Relaxed structures: ScZrTaV

Biaxial strain was applied to ScZrTaV in the (001) plane. Positive strain is tensile. Indices refer to the conventional cell of the ordered crystal (Pmm2). The atoms and the rest of the lattice relaxed, so that the only stress is the imposed one.

ScZrTaV (Pmm2), +0.75% biaxial strain in the (001) plane, relaxed in PBEsol (GPAW):
{"group": "Pmm2", "cell": {"a": 3.384, "b": 4.504, "c": 4.885}, "sites": [["Sc", "1d", 0.5, 0.5, 0.1406], ["Ta", "1b", 0, 0.5, 0.6188], ["V", "1c", 0.5, 0, 0.5499], ["Zr", "1a", 0, 0, 0.0241]]}

ScZrTaV (Pmm2), +1.5% biaxial strain in the (001) plane, relaxed in PBEsol (GPAW):
{"group": "Pmm2", "cell": {"a": 3.41, "b": 4.538, "c": 4.849}, "sites": [["Sc", "1d", 0.5, 0.5, 0.1387], ["Ta", "1b", 0, 0.5, 0.6184], ["V", "1c", 0.5, 0, 0.5508], ["Zr", "1a", 0, 0, 0.0254]]}

ScZrTaV (Pmm2), +2.25% biaxial strain in the (001) plane, relaxed in PBEsol (GPAW):
{"group": "Pmm2", "cell": {"a": 3.435, "b": 4.571, "c": 4.812}, "sites": [["Sc", "1d", 0.5, 0.5, 0.1367], ["Ta", "1b", 0, 0.5, 0.618], ["V", "1c", 0.5, 0, 0.5519], ["Zr", "1a", 0, 0, 0.0267]]}

ScZrTaV (Pmm2), +2.25% biaxial strain in the (001) plane, other dimensions held, relaxed in PBEsol (GPAW):
{"group": "Pmm2", "cell": {"a": 3.435, "b": 4.571, "c": 4.922}, "sites": [["Sc", "1d", 0.5, 0.5, 0.1413], ["Ta", "1b", 0, 0.5, 0.6199], ["V", "1c", 0.5, 0, 0.551], ["Zr", "1a", 0, 0, 0.0211]]}
